Relaxed structures from a DFT study of As on F's site in CaF2 (Fm-3m)

They can include metastable forms and reference structures, such as a clean host or a free molecule. Learned potentials proposed many of the starting structures, and made any amorphous part.

A periodic cell (AsCa20F39, charge +2), relaxed in r2SCAN:
60
Lattice="-2.7192 5.4383 8.1575 8.1575 5.4383 2.7192 -8.1575 5.4383 -2.7192" pbc="T T T"
As -5.638 6.267 -0.176
Ca -2.459 2.702 0.031
Ca -0.006 5.493 0.022
Ca -2.705 8.22 -0.048
F -4.376 6.951 1.087
F 1.27 9.518 1.235
F -1.41 9.549 1.331
F -1.318 4.128 1.4
F 1.338 4.11 1.357
F 4.081 4.096 1.365
F -6.846 6.747 1.389
F -1.533 6.806 1.383
F 3.976 6.855 1.398
F 1.347 6.956 1.427
F -4.068 9.55 1.383
F -3.974 3.959 1.497
Ca 2.725 5.37 2.73
Ca -0.26 8.145 2.731
Ca 2.716 8.752 2.725
Ca -2.719 10.922 2.713
Ca -0.018 2.828 2.799
Ca -2.739 5.396 2.774
Ca -5.444 8.251 2.768
F -4.079 6.83 3.977
F 1.463 6.87 4.039
F 4.116 6.879 4.013
F -9.526 9.523 4.004
F -1.367 4.122 4.104
F 1.356 4.11 4.11
F 7.068 6.807 4.067
F -4.076 9.526 4.096
F -1.447 9.546 4.073
F -6.803 9.576 4.056
F -4.071 12.216 4.093
F -1.358 12.272 4.06
F -1.374 6.796 4.165
F 1.192 9.36 4.189
Ca -0.059 10.842 5.443
Ca -2.73 13.589 5.426
Ca 0.008 5.497 5.469
Ca -2.723 8.178 5.459
Ca -5.39 10.839 5.454
Ca 2.708 8.149 5.673
F -4.086 6.781 6.741
F -6.642 9.346 6.695
F 1.361 12.252 6.74
F -4.002 9.54 6.832
F -1.361 9.522 6.81
F 1.346 9.57 6.841
F -6.778 12.173 6.773
F -1.387 12.221 6.787
F -4.092 12.259 6.818
F 1.337 6.814 6.861
F 4.062 9.545 6.865
F -1.371 6.812 7
Ca 0 13.588 7.933
Ca 2.686 10.934 8.14
Ca 0.01 8.255 8.154
F 4.039 9.515 9.472
Ca 5.374 10.781 10.763

A periodic cell (AsCa20F39, charge +3, atomic moments summing to 0.6 μB), relaxed in r2SCAN:
60
Lattice="-2.7192 5.4383 8.1575 8.1575 5.4383 2.7192 -8.1575 5.4383 -2.7192" pbc="T T T"
Ca -2.463 2.718 -0.06
As -5.472 6.302 -0.118
Ca -2.641 8.223 -0.038
Ca -0.092 10.744 0.023
F 1.347 1.387 0.901
F -4.175 6.734 1.228
F -1.333 4.117 1.315
F 1.351 4.11 1.32
F -6.842 6.733 1.282
F 1.251 9.39 1.274
F -4.078 9.476 1.33
F -4.029 3.976 1.408
F -1.449 6.783 1.391
F 1.442 6.878 1.384
F 4.089 6.899 1.365
F -1.436 9.522 1.372
Ca -0.076 2.762 2.653
Ca 2.745 5.323 2.683
Ca -2.745 5.377 2.724
Ca -5.448 8.221 2.72
Ca 2.718 8.522 2.684
Ca -2.781 10.954 2.681
Ca -0.258 8.137 2.752
F 1.368 4.006 3.997
F -1.353 4.092 4.018
F 1.424 6.835 3.979
F -4.078 6.85 3.959
F 4.013 6.88 3.972
F -6.791 9.58 3.987
F -4.144 9.589 4.01
F -1.452 9.587 4.025
F -9.514 9.716 3.986
F -1.375 12.279 4.039
F 6.818 6.772 4.053
F 1.252 9.381 4.129
F -4.142 12.257 4.08
F -1.381 6.818 4.286
Ca 0.09 5.387 5.279
Ca -2.825 8.293 5.302
Ca -5.444 10.877 5.409
Ca -0.066 10.85 5.397
Ca -2.732 13.62 5.4
Ca 2.666 8.183 5.651
F -3.842 6.815 6.737
F -6.75 9.442 6.683
F -1.373 9.375 6.733
F -4.053 9.585 6.744
F -1.389 12.232 6.748
F 1.353 12.272 6.697
F 1.112 6.848 6.779
F 1.365 9.639 6.81
F 4.066 9.556 6.828
F -6.756 12.269 6.758
F -4.09 12.269 6.792
Ca -0.018 13.635 7.872
Ca 0.066 8.37 8.143
Ca -2.72 10.927 8.138
Ca 2.757 10.971 8.126
F 4.072 9.536 9.48
F 1.427 9.564 9.499

A periodic cell (AsCa39F77, charge -2), relaxed in r2SCAN:
117
Lattice="-8.1575 5.4383 8.1575 -8.1575 -8.1575 5.4383 8.1575 5.4383 8.1575" pbc="T T T"
F -1.339 -1.34 1.366
Ca -2.783 -0.055 2.683
F -3.995 -3.978 3.955
F -4.1 -1.355 4.055
F -1.337 -1.381 4.07
F -1.645 1.228 4.098
F -4.185 1.352 4.083
F 0.261 2.344 5.1
Ca -5.428 -5.231 5.182
Ca 2.508 2.736 5.233
Ca -2.676 -2.726 5.431
Ca -5.488 -0.032 5.42
Ca -0.032 0.061 5.441
Ca -2.756 2.691 5.496
Ca -8.029 -8.045 5.592
F -6.193 -3.363 6.091
F -3.831 -4.214 6.696
F 4.039 4.015 6.748
F -4.066 -1.387 6.766
F -1.352 -1.347 6.793
F -6.879 -1.181 6.832
F 1.509 1.228 6.806
F -4.111 1.309 6.795
F -6.816 1.413 6.758
F -6.808 4.111 6.833
F -4.093 4.072 6.785
F -1.383 4.073 6.834
F 1.375 4.133 6.76
F -1.429 1.309 6.86
As -6.29 -6.389 7.411
Ca 0.052 2.671 8.026
Ca -5.413 -2.789 8.062
Ca -5.469 2.646 8.114
Ca -2.744 -0.064 8.161
Ca -8.167 0.031 8.181
Ca -2.678 5.374 8.23
Ca -8.514 -5.389 8.397
F -6.948 -3.815 9.339
F 1.355 1.338 9.422
F -4.016 3.761 9.39
F -4.12 -4.122 9.492
F -4.08 -1.448 9.502
F -1.376 -1.424 9.508
F -9.526 -1.314 9.501
F -6.799 -1.297 9.528
F -4.066 1.23 9.521
F -6.799 1.339 9.525
F -1.346 1.29 9.497
F -9.517 1.396 9.534
F -6.743 3.937 9.538
F -1.263 3.976 9.472
F 1.363 4.074 9.454
F 4.069 4.063 9.465
F -9.741 -3.945 9.633
F -3.105 5.769 10.435
Ca -0.025 -0.052 10.825
Ca 2.685 2.744 10.808
Ca -0.077 5.464 10.827
Ca -2.725 -2.795 10.878
Ca -8.181 -2.707 10.876
Ca -10.844 0.007 10.885
Ca -5.428 -0.041 10.856
Ca -2.633 2.644 10.852
Ca -8.143 2.74 10.883
Ca -5.154 5.002 10.948
F 1.266 1.385 11.98
F -9.503 -1.365 12.217
F -4.061 -1.415 12.221
F -1.343 -1.383 12.245
F -6.788 -1.344 12.233
F -9.475 1.348 12.219
F -4.079 1.265 12.236
F -1.361 1.327 12.249
F -6.767 1.382 12.229
F -1.323 4.067 12.213
F 1.345 4.122 12.16
F 1.295 6.804 12.218
F -12.169 -1.343 12.347
F -6.749 4.09 12.334
F -1.369 6.799 12.288
F -3.921 3.822 12.401
F -4.215 6.654 12.538
Ca 0.009 2.772 13.547
Ca -5.443 -2.737 13.558
Ca -8.125 0.021 13.577
Ca -2.706 -0.029 13.583
Ca -2.7 5.422 13.631
Ca -0.03 8.185 13.603
Ca -5.43 2.654 13.663
F -6.778 -1.383 14.935
F -4.12 -1.379 14.941
F -9.421 -1.262 14.852
F -9.411 1.402 14.912
F -1.479 -1.345 14.986
F -6.755 1.318 14.978
F -4.035 1.315 14.975
F -1.32 1.426 14.981
F -6.817 4.022 14.974
F -4.11 4.031 15.009
F -1.386 4.08 14.967
F -1.328 6.808 14.974
F -1.36 9.524 14.969
F -3.97 6.71 15.091
Ca -5.465 -0.035 16.331
Ca -8.171 2.683 16.307
Ca -2.762 2.753 16.326
Ca -5.404 5.41 16.332
Ca -2.717 8.159 16.291
Ca -11.032 -0.189 16.362
F -9.57 1.306 17.642
F -4.158 1.345 17.671
F -6.828 1.358 17.697
F -6.791 4.045 17.664
F -4.077 6.787 17.698
F -4.071 4.068 17.755
Ca -5.444 2.708 19.075
F -6.783 4.11 20.319

A periodic cell (AsCa39F77), relaxed in r2SCAN:
117
Lattice="-8.1575 5.4383 8.1575 -8.1575 -8.1575 5.4383 8.1575 5.4383 8.1575" pbc="T T T"
F -1.34 -1.344 1.378
Ca -2.717 0.022 2.714
F -4.043 -3.982 3.996
F -4.074 -1.323 4.062
F -1.361 -1.343 4.072
F -4.111 1.374 4.081
F -1.473 1.41 4.076
F 1.063 1.473 4.09
Ca -5.438 -5.222 5.263
Ca 2.727 2.671 5.339
Ca -2.711 -2.688 5.438
Ca -5.443 0.009 5.429
Ca -0.063 0.003 5.462
Ca -2.758 2.731 5.45
F -4.074 -3.986 6.728
F -6.909 -3.868 6.676
F 1.363 1.331 6.745
F -1.373 -1.365 6.812
F -6.801 -1.277 6.785
F -4.088 -1.333 6.786
F -6.794 1.393 6.798
F -4.081 1.36 6.802
F -1.382 1.361 6.8
F 4.074 4.046 6.771
F -6.791 4.105 6.832
F -4.095 4.094 6.807
F -1.359 4.077 6.785
F 1.371 4.055 6.761
As -5.867 -6.484 7.696
Ca -5.466 -2.757 8.13
Ca -5.431 2.679 8.127
Ca 0.02 2.714 8.116
Ca -8.321 -5.237 8.156
Ca -8.136 0.008 8.173
Ca -2.738 -0.023 8.161
Ca -8.104 5.44 8.219
F -4.075 -4.071 9.523
F -6.874 -4.005 9.52
F -6.802 -1.356 9.514
F -4.089 -1.38 9.508
F -1.375 -1.374 9.528
F -9.524 -1.332 9.523
F -6.787 1.332 9.541
F -4.07 1.339 9.531
F -1.33 1.318 9.493
F -9.518 1.375 9.517
F 1.36 1.365 9.473
F -3.951 3.981 9.492
F -1.323 4.052 9.492
F 1.363 4.09 9.479
F 4.1 4.103 9.488
F -9.603 -4.002 9.553
F -6.778 3.939 9.558
Ca -10.88 0.017 10.844
Ca 2.725 2.779 10.811
Ca -8.159 -2.695 10.89
Ca -2.721 -2.74 10.884
Ca -5.44 -0.039 10.879
Ca 0.002 -0.021 10.866
Ca -2.606 2.617 10.869
Ca -8.204 2.668 10.9
Ca -0.003 5.457 10.859
Ca -5.276 4.714 11.073
F -12.248 -1.311 12.127
F 1.335 1.444 12.121
F -6.809 -1.369 12.25
F -4.073 -1.399 12.234
F -9.524 -1.349 12.232
F -4.087 1.271 12.238
F -1.333 1.325 12.239
F -1.336 4.096 12.194
F 1.377 4.115 12.201
F -1.32 6.8 12.244
F 1.349 6.807 12.245
F -1.344 -1.382 12.251
F -6.798 1.325 12.261
F -9.527 1.352 12.255
F -6.849 3.958 12.39
F -3.926 6.604 12.4
F -3.877 3.794 12.451
Ca -10.863 -2.719 13.542
Ca -0.028 2.804 13.545
Ca -5.437 -2.737 13.565
Ca -8.189 -0.015 13.621
Ca -2.721 -0.028 13.587
Ca -0.012 8.167 13.601
Ca -5.452 2.604 13.725
Ca -2.643 5.409 13.688
F -12.196 -1.199 14.641
F -6.795 -1.369 14.946
F -1.462 1.43 14.921
F -9.555 -1.386 14.964
F -4.07 -1.367 14.952
F -1.292 -1.32 14.958
F -9.547 1.341 14.972
F -6.839 1.316 15.005
F -4.098 1.311 15
F -6.825 4.049 15.007
F -4.111 4.065 15
F -1.339 4.074 14.998
F -4.073 6.788 14.996
F -1.333 6.809 14.986
F -1.336 9.533 14.984
Ca -10.972 -0.041 16.329
Ca -5.458 -0.025 16.345
Ca -8.195 2.695 16.341
Ca -2.77 2.754 16.34
Ca -5.453 5.449 16.308
Ca -2.721 8.168 16.3
F -9.548 1.338 17.684
F -6.819 1.365 17.7
F -4.122 1.372 17.694
F -6.815 4.074 17.708
F -4.104 4.1 17.661
F -4.083 6.816 17.663
Ca -5.457 2.737 19.045
F -6.803 4.128 20.465

A periodic cell (AsCa39F77, charge +2), relaxed in r2SCAN:
117
Lattice="-8.1575 5.4383 8.1575 -8.1575 -8.1575 5.4383 8.1575 5.4383 8.1575" pbc="T T T"
F -1.431 -1.369 1.325
Ca -2.723 0.019 2.715
F -4.058 -4.059 4.045
F -4.078 -1.358 4.064
F -1.413 -1.338 4.08
F 1.32 1.294 4.109
F -4.084 1.352 4.077
F -1.345 1.374 4.07
Ca -5.381 -5.361 5.379
Ca -2.733 -2.7 5.444
Ca -5.44 -0.042 5.409
Ca -2.698 2.709 5.416
Ca -0.038 -0.03 5.49
Ca 2.686 2.801 5.489
F -4.07 4.08 6.732
F -9.302 -6.803 6.78
F -6.802 -4.138 6.775
F -4.065 -4.096 6.786
F -6.793 -1.386 6.807
F -4.086 -1.374 6.8
F -1.374 -1.365 6.819
F -6.813 1.32 6.767
F -4.064 1.326 6.765
F -1.365 1.356 6.808
F 1.364 1.378 6.783
F -1.341 4.063 6.781
F 1.357 4.12 6.807
F 4.06 4.107 6.799
Ca -5.431 2.688 7.914
Ca 0.026 2.719 8.142
Ca -2.666 5.4 8.109
Ca -8.195 -5.354 8.199
Ca -5.435 -2.73 8.151
Ca -8.153 -0.002 8.155
Ca -2.724 -0.002 8.164
F -3.953 3.922 9.383
F -6.897 4.086 9.408
F -9.512 -4.053 9.534
F -6.8 -4.072 9.526
F -4.066 -4.075 9.517
F -4.084 -1.353 9.508
F -1.36 -1.356 9.528
F -9.507 -1.35 9.519
F -6.792 -1.327 9.511
F -9.542 1.341 9.49
F -1.327 1.328 9.513
F 1.358 1.359 9.514
F -1.295 4.088 9.505
F 1.376 4.091 9.507
F 4.08 4.09 9.502
F -4.132 1.42 9.565
F -6.744 1.523 9.57
As -5.623 6.266 10.683
Ca 2.725 2.737 10.848
Ca -8.158 -2.692 10.888
Ca -2.735 -2.711 10.855
Ca -5.428 -0.062 10.879
Ca -10.893 -0.022 10.864
Ca 0.029 -0.025 10.898
Ca -8.397 2.7 10.876
Ca -2.478 2.691 10.875
Ca -5.434 3.303 10.882
Ca 0.024 5.453 10.859
F -4.358 6.95 11.948
F -12.234 -1.358 12.242
F -9.507 -1.354 12.228
F -1.376 -1.382 12.223
F -6.792 -1.33 12.24
F -4.065 -1.325 12.24
F -9.536 1.34 12.247
F -6.728 1.438 12.176
F 1.386 1.354 12.219
F -4.113 1.456 12.182
F -1.287 4.082 12.244
F 1.373 4.067 12.222
F -1.486 6.791 12.219
F 1.328 6.787 12.233
F -1.317 1.329 12.259
F -6.928 3.933 12.365
F -3.957 3.973 12.353
Ca -0.034 8.124 13.547
Ca -5.425 -2.694 13.616
Ca -8.141 0.01 13.589
Ca -2.694 0.007 13.597
Ca 0.037 2.713 13.608
Ca -2.679 5.381 13.628
Ca -5.435 2.698 13.834
F -4.081 6.804 14.815
F -12.191 -1.435 14.907
F -9.506 -1.343 14.938
F -9.494 1.388 14.934
F -1.406 9.467 14.897
F 1.327 9.494 14.881
F -6.771 -1.344 14.954
F -4.005 -1.343 14.955
F -6.806 1.342 14.983
F -4.053 1.34 14.974
F -1.365 1.363 14.97
F -6.803 4.092 15.041
F -4.069 4.096 15.024
F -1.342 4.064 14.961
F -1.358 6.774 14.95
Ca -0.106 10.772 16.204
Ca -5.429 -0.02 16.341
Ca -10.811 0.069 16.267
Ca -2.706 2.727 16.347
Ca -5.442 5.464 16.333
Ca -2.765 8.138 16.269
Ca -8.164 2.727 16.351
F -4.08 6.802 17.632
F -9.514 1.361 17.658
F -6.795 1.352 17.664
F -4.075 1.359 17.668
F -6.791 4.079 17.75
F -4.087 4.079 17.686
Ca -5.432 2.722 19.027
F -6.8 4.057 20.603

A periodic cell (AsCa39F77, charge +4), relaxed in r2SCAN:
117
Lattice="-8.1575 5.4383 8.1575 -8.1575 -8.1575 5.4383 8.1575 5.4383 8.1575" pbc="T T T"
F -1.493 -1.416 1.382
Ca -2.769 -0.008 2.744
F -4.056 -4.038 3.996
F 1.331 1.253 3.991
F -4.102 -1.376 4.09
F -1.399 -1.344 4.1
F -4.105 1.328 4.098
F -1.369 1.327 4.134
Ca -5.22 -5.339 5.334
Ca -5.455 -0.063 5.423
Ca -2.713 -2.66 5.459
Ca -0.019 -0.057 5.507
Ca -2.72 2.672 5.45
Ca 2.685 2.832 5.496
F -4.059 4.059 6.745
F -4.09 -4.019 6.773
F -6.786 -1.658 6.802
F -1.363 -1.353 6.843
F -4.084 -1.34 6.84
F -6.825 1.287 6.777
F -4.101 1.334 6.791
F -1.355 1.356 6.812
F 1.364 1.387 6.757
F -1.352 4.067 6.776
F 1.355 4.13 6.783
F 4.065 4.126 6.797
F -9.383 -6.83 6.86
F -5.937 -5.564 7.675
Ca -5.477 2.716 7.915
Ca 0.022 2.748 8.119
Ca -2.676 5.393 8.09
Ca -8.153 -0.033 8.154
Ca -2.721 0.032 8.153
Ca -8.313 -5.426 8.333
Ca -5.328 -2.66 8.274
F -4.026 -4.09 9.547
F -6.841 -4.03 9.476
F -9.494 -1.365 9.498
F -6.763 -1.336 9.521
F -1.361 -1.309 9.537
F -9.541 1.311 9.481
F -1.37 1.409 9.488
F -6.947 3.916 9.505
F -4.121 4.072 9.464
F -1.344 4.123 9.474
F 1.349 4.102 9.498
F 4.047 4.084 9.509
F -9.556 -4.067 9.553
F -4.029 -1.331 9.563
F -6.737 1.406 9.58
F 1.341 1.382 9.555
F -4.148 1.486 9.576
As -5.494 6.272 10.656
Ca -10.886 -0.032 10.828
Ca -0.086 0.088 10.816
Ca -2.548 2.78 10.835
Ca 2.729 2.762 10.827
Ca 0.006 5.491 10.828
Ca -8.173 -2.682 10.891
Ca -2.665 -2.698 10.912
Ca -5.417 -0.123 10.916
Ca -8.437 2.662 10.903
Ca -5.488 3.006 10.9
F -4.302 6.841 11.983
F -12.341 -1.385 12.211
F -9.554 -1.358 12.219
F -6.763 1.421 12.183
F -1.41 1.391 12.218
F -4.163 1.492 12.186
F 1.342 4.027 12.197
F -4.076 4.08 12.249
F -1.356 4.149 12.194
F -1.477 6.838 12.22
F 1.324 6.764 12.241
F -1.139 -1.369 12.269
F -6.789 -1.338 12.252
F -3.969 -1.309 12.271
F -9.58 1.318 12.271
F -6.86 3.957 12.352
F 1.285 1.161 12.454
Ca -0.077 2.806 13.493
Ca -5.424 -2.694 13.619
Ca -8.152 0.018 13.594
Ca -2.627 -0.014 13.626
Ca -2.714 5.423 13.612
Ca -0.024 8.126 13.568
Ca -5.422 2.727 13.868
F -14.647 -1.681 14.13
F -4.105 6.825 14.818
F -9.554 -1.31 14.926
F -6.788 -1.336 14.945
F -3.952 1.35 14.942
F -1.354 4.07 14.915
F -1.366 6.763 14.947
F -1.401 9.45 14.942
F 1.334 9.621 14.892
F -12.181 -1.363 14.985
F -4.013 -1.343 14.958
F -9.481 1.423 14.959
F -6.781 1.354 14.989
F -1.103 1.352 14.953
F -4.054 4.116 15.009
F -6.792 4.101 15.112
Ca -5.424 -0.05 16.318
Ca -10.747 0.141 16.304
Ca -2.67 2.731 16.318
Ca -5.437 5.478 16.346
Ca -2.78 8.122 16.269
Ca -8.149 2.745 16.386
Ca -0.138 10.677 16.357
F -4.038 1.31 17.617
F -4.068 4.05 17.65
F -4.091 6.793 17.636
F -6.771 1.325 17.653
F -9.479 1.404 17.705
F -6.783 4.095 17.961
Ca -5.341 2.608 18.918

A periodic cell (AsCa39F77, charge -1, atomic moments summing to 0.5 μB), relaxed in r2SCAN:
117
Lattice="-8.1575 5.4383 8.1575 -8.1575 -8.1575 5.4383 8.1575 5.4383 8.1575" pbc="T T T"
F -1.349 -1.35 1.342
Ca -2.766 -0.009 2.684
F -4.01 -3.993 3.983
F -1.324 -1.353 4.062
F -4.073 -1.344 4.063
F -1.633 1.32 4.084
F -4.184 1.374 4.08
F 0.563 2.107 4.856
Ca -5.425 -5.283 5.231
Ca -2.679 -2.706 5.414
Ca -5.454 0.002 5.418
Ca -0.017 0.051 5.437
Ca 2.64 2.723 5.383
Ca -2.771 2.712 5.482
F -6.732 -3.894 6.638
F -4.011 -4.141 6.713
F -4.068 -1.381 6.758
F -1.352 -1.358 6.784
F -6.804 -1.283 6.786
F -4.093 1.331 6.801
F -1.393 1.34 6.827
F -6.795 1.389 6.775
F -6.814 4.088 6.801
F -4.083 4.092 6.795
F -1.328 4.051 6.805
F 1.374 4.113 6.781
F 4.061 4.067 6.761
F 1.449 1.277 6.926
As -6.599 -6.687 7.214
Ca -5.434 -2.738 8.094
Ca -2.721 -0.037 8.144
Ca -5.435 2.689 8.136
Ca 0.045 2.688 8.101
Ca -2.623 5.392 8.134
Ca -8.136 0.027 8.161
Ca -8.499 -5.305 8.363
F -6.853 -3.877 9.407
F -3.938 3.83 9.448
F -4.093 -4.126 9.476
F -4.076 -1.412 9.488
F -1.363 -1.385 9.497
F -9.503 -1.305 9.498
F -6.781 -1.298 9.502
F -4.048 1.265 9.513
F -1.323 1.313 9.491
F -9.488 1.4 9.52
F -6.778 1.361 9.516
F 1.381 1.358 9.527
F -6.706 3.99 9.528
F -1.285 4.034 9.512
F 1.38 4.084 9.482
F 4.081 4.081 9.471
F -9.698 -3.927 9.647
F -3.564 6.372 9.837
Ca 0.006 -0.018 10.844
Ca 2.723 2.758 10.825
Ca 0.009 5.447 10.848
Ca -8.138 -2.693 10.869
Ca -2.738 -2.746 10.851
Ca -10.827 0.025 10.871
Ca -5.424 -0.011 10.854
Ca -2.613 2.62 10.865
Ca -8.117 2.776 10.87
Ca -5.055 5.09 10.938
F 1.339 1.432 12.129
F -4.074 -1.38 12.211
F -1.378 -1.363 12.199
F -9.487 -1.35 12.208
F -6.784 -1.333 12.222
F -4.075 1.31 12.222
F -9.471 1.374 12.228
F -6.766 1.404 12.225
F -1.31 4.087 12.218
F 1.386 4.104 12.207
F -1.389 6.792 12.239
F 1.306 6.809 12.228
F -12.178 -1.325 12.301
F -1.33 1.327 12.25
F -6.693 4.148 12.297
F -3.879 3.88 12.373
F -4.164 6.67 12.399
Ca -5.435 -2.712 13.566
Ca -0.036 -2.682 13.579
Ca -8.12 0.021 13.579
Ca -2.741 -0.001 13.588
Ca -5.427 2.694 13.642
Ca -0.001 2.754 13.582
Ca -2.685 5.445 13.647
Ca -0.01 8.172 13.586
F -6.753 -1.361 14.935
F -4.143 -1.351 14.942
F -9.342 -1.328 14.904
F -1.556 -1.338 14.938
F -9.501 1.369 14.944
F -1.381 9.516 14.928
F -6.795 1.352 14.96
F -4.085 1.363 14.971
F -1.421 1.442 14.973
F -6.803 4.053 14.952
F -4.09 4.092 15.001
F -1.355 4.103 14.969
F -4.039 6.801 15
F -1.332 6.816 14.962
Ca -10.881 -0.036 16.309
Ca -5.461 -0.002 16.319
Ca -8.157 2.716 16.302
Ca -2.765 2.773 16.334
Ca -5.412 5.432 16.346
Ca -2.715 8.165 16.297
F -6.789 4.064 17.639
F -9.526 1.349 17.658
F -6.816 1.37 17.681
F -4.137 1.367 17.672
F -4.066 4.092 17.74
F -4.051 6.804 17.673
Ca -5.44 2.722 19.058
F -6.791 4.114 20.269

A periodic cell (AsCa39F77, charge +1, atomic moments summing to 0.6 μB), relaxed in r2SCAN:
117
Lattice="-8.1575 5.4383 8.1575 -8.1575 -8.1575 5.4383 8.1575 5.4383 8.1575" pbc="T T T"
F -1.347 -1.356 1.372
Ca -2.713 0.007 2.728
F -4.024 -3.988 3.97
F -4.069 -1.334 4.068
F -1.342 -1.336 4.077
F -4.096 1.36 4.088
F -1.425 1.405 4.098
F 1.184 1.479 4.077
Ca -5.382 -5.254 5.179
Ca -2.699 -2.685 5.43
Ca -5.442 -0.014 5.436
Ca 2.744 2.734 5.439
Ca -0.047 -0.01 5.486
Ca -2.768 2.718 5.478
F -6.907 -4.045 6.676
F -4.078 -4.039 6.701
F 1.368 1.35 6.747
F -9.393 -6.773 6.806
F -6.8 -1.367 6.793
F -4.086 -1.367 6.795
F -1.363 -1.368 6.814
F -4.089 1.346 6.811
F -6.791 1.352 6.801
F -1.377 1.354 6.809
F -6.801 4.075 6.825
F -4.094 4.091 6.825
F -1.357 4.075 6.8
F 1.373 4.074 6.774
F 4.08 4.066 6.803
As -5.776 -6.205 7.846
Ca -5.452 -2.764 8.144
Ca -5.437 2.674 8.135
Ca 0.012 2.715 8.133
Ca -8.432 -5.248 8.213
Ca -8.135 -0.005 8.168
Ca -2.736 -0.029 8.165
F -6.903 -4.027 9.512
F -6.792 -1.359 9.515
F -4.089 -1.391 9.51
F -1.366 -1.372 9.529
F -9.519 -1.337 9.518
F -4.07 1.336 9.53
F -1.329 1.315 9.505
F -9.504 1.371 9.516
F -6.787 1.369 9.538
F 1.363 1.362 9.476
F -3.973 3.989 9.503
F -6.776 4.059 9.547
F -1.335 4.054 9.505
F 1.361 4.093 9.486
F 4.103 4.104 9.498
F -4.04 -4.079 9.555
F -9.634 -3.995 9.581
Ca -10.854 0.016 10.839
Ca 2.727 2.78 10.803
Ca -8.163 -2.682 10.903
Ca -2.714 -2.722 10.888
Ca -5.437 -0.03 10.882
Ca 0.003 -0.022 10.869
Ca -2.62 2.611 10.877
Ca -8.188 2.684 10.894
Ca -0.005 5.444 10.867
Ca -5.273 4.832 11.039
F 1.36 1.422 12.125
F -4.071 -1.393 12.24
F -12.225 -1.321 12.189
F -9.522 -1.346 12.242
F -4.075 1.268 12.246
F -1.328 1.314 12.25
F -1.337 4.076 12.212
F 1.371 4.093 12.212
F -1.371 6.799 12.248
F 1.341 6.789 12.249
F -6.803 -1.357 12.252
F -1.346 -1.386 12.253
F -6.794 1.347 12.257
F -9.511 1.36 12.252
F -4.05 6.491 12.282
F -3.934 3.801 12.391
F -6.816 4.008 12.353
Ca -10.842 -2.733 13.558
Ca -5.436 -2.712 13.589
Ca -8.17 -0.008 13.617
Ca -2.725 -0.022 13.59
Ca -0.02 2.761 13.558
Ca -0.002 8.143 13.601
Ca -5.449 2.611 13.707
Ca -2.661 5.39 13.659
F -12.252 -1.269 14.808
F -1.467 1.424 14.946
F -4.066 6.799 14.943
F -9.56 -1.372 14.968
F -6.797 -1.364 14.961
F -4.04 -1.363 14.967
F -6.832 1.325 15.005
F -4.098 1.321 15.003
F -9.537 1.353 14.974
F -6.818 4.058 15.005
F -4.108 4.079 14.991
F -1.343 4.067 14.983
F -1.342 6.787 14.974
F -1.351 9.507 14.964
Ca -10.879 0.009 16.34
Ca -5.455 -0.025 16.349
Ca -2.786 2.765 16.341
Ca -5.45 5.448 16.312
Ca -2.715 8.154 16.307
Ca -0.015 10.824 16.31
Ca -8.17 2.703 16.351
F -4.077 6.809 17.639
F -9.521 1.344 17.69
F -6.809 1.356 17.705
F -4.123 1.363 17.705
F -6.801 4.072 17.73
F -4.104 4.098 17.687
Ca -5.452 2.717 19.055
F -6.794 4.103 20.529
